Relaxed structures: TiSnS3Se

One point defect at a time was put into TiSnS3Se: Sn-on-Ti antisite; Se vacancy; S-on-Sn antisite. The perfect cell has 24 atoms. Its lattice was held, and the atoms relaxed.

A neutral Sn-on-Ti antisite in TiSnS3Se (P3m1), 24-atom cell, relaxed in PBE+D3(BJ) (VASP):
{"group": "P3m1", "cell": {"a": 7.113, "c": 11.554}, "sites": [["S", "1b", "1/3", "2/3", 0.3642], ["S", "1c", "2/3", "1/3", 0.1293], ["S", "1c", "2/3", "1/3", 0.6255], ["S", "3d", 0.1673, 0.3347, 0.6274], ["S", "3d", 0.1689, 0.3377, 0.1274], ["S", "3d", 0.332, 0.166, 0.365], ["Se", "1b", "1/3", "2/3", 0.8802], ["Se", "3d", 0.3633, 0.1816, 0.8711], ["Sn", "1a", 0, 0, 0.4972], ["Sn", "1a", 0, 0, 0.9909], ["Sn", "3d", 0.0003, 0.5001, 0.4952], ["Ti", "3d", 0.0034, 0.5017, 0.0181]]}

A neutral Se vacancy in TiSnS3Se (P3m1), 24-atom cell, spin-polarized, relaxed in PBE+D3(BJ) (VASP):
{"group": "P3m1", "cell": {"a": 7.113, "c": 11.554}, "sites": [["S", "1b", "1/3", "2/3", 0.3645], ["S", "1c", "2/3", "1/3", 0.1456], ["S", "1c", "2/3", "1/3", 0.6271], ["S", "3d", 0.1687, 0.3374, 0.6297], ["S", "3d", 0.1723, 0.3446, 0.1101], ["S", "3d", 0.3288, 0.1644, 0.3668], ["Se", "3d", 0.3399, 0.1699, 0.8735], ["Sn", "1a", 0, 0, 0.5018], ["Sn", "3d", 0.0003, 0.5001, 0.496], ["Ti", "1a", 0, 0, 0.0015], ["Ti", "3d", 0.519, 0.038, 0.0188]]}

A neutral S-on-Sn antisite in TiSnS3Se (P3m1), 24-atom cell, relaxed in PBE+D3(BJ) (VASP):
{"group": "P3m1", "cell": {"a": 7.113, "c": 11.554}, "sites": [["S", "1a", 0, 0, 0.4968], ["S", "1b", "1/3", "2/3", 0.3666], ["S", "1c", "2/3", "1/3", 0.1251], ["S", "1c", "2/3", "1/3", 0.6272], ["S", "3d", 0.1589, 0.3179, 0.6246], ["S", "3d", 0.1669, 0.3338, 0.1231], ["S", "3d", 0.3176, 0.1588, 0.3695], ["Se", "1b", "1/3", "2/3", 0.8728], ["Se", "3d", 0.3337, 0.1669, 0.8746], ["Sn", "3d", 0.0001, 0.5, 0.4969], ["Ti", "1a", 0, 0, 0.0117], ["Ti", "3d", 0.5002, 0.0004, 0.0113]]}
